Orthorhombic Au2AgSn from first principles

The starting structure is that of Au3Sn (P6_3/mmc), with 1/3 of the Au replaced by Ag in one ordered arrangement.

How was it computed?
GPAW relaxed the cell in PBEsol, with GPAW's PBE PAW data sets, plane waves to 550 eV, Gaussian smearing of 0.1 eV. A copy was also relaxed with the machine-learned potential PET-OMAD-S.

Computing times, on virtual CPUs of a shared Intel Xeon server
Method | k-points | One run
PBEsol (GPAW) | 7×7×7 | 2.1 min on 6 CPUs
r2SCAN (VASP) | 7×7×7 | not given
PET-OMAD-S | n/a | under 1 s on 1 CPU
One run is the wall time to compute the 8-atom cell from scratch, at fixed geometry with those k-points, plus any analysis of its bands, orbitals and charges, which differs between methods.

The density of states is a broadened average over interpolated bands, and can be 20% or more from the value at the Fermi level itself.

Where are the atoms?
The crystal is orthorhombic (Cmcm). Its primitive cell in POSCAR format:
Au2AgSn
1.0
2.9471 -5.1243 0
2.9471 5.1243 0
0 0 4.928
Ag Sn Au
2 2 4
Direct
0.0916 0.9084 0.25
0.9084 0.0916 0.75
0.3903 0.6097 0.75
0.6097 0.3903 0.25
0.5986 0.9016 0.25
0.0984 0.4014 0.25
0.4014 0.0984 0.75
0.9016 0.5986 0.75

What does the calculation predict?
Method | Formation energy (eV/atom) | Volume per atom (Å³) | Density of states at E_F (states/eV per atom)
PBEsol | −0.097 | 18.61 | 0.30
PET-OMAD-S | −0.073 | 18.53 | n/a

It has no band gap in PBEsol.

What is known of its stability?
At 0 K, PET-OMAD-S finds it unstable against strain.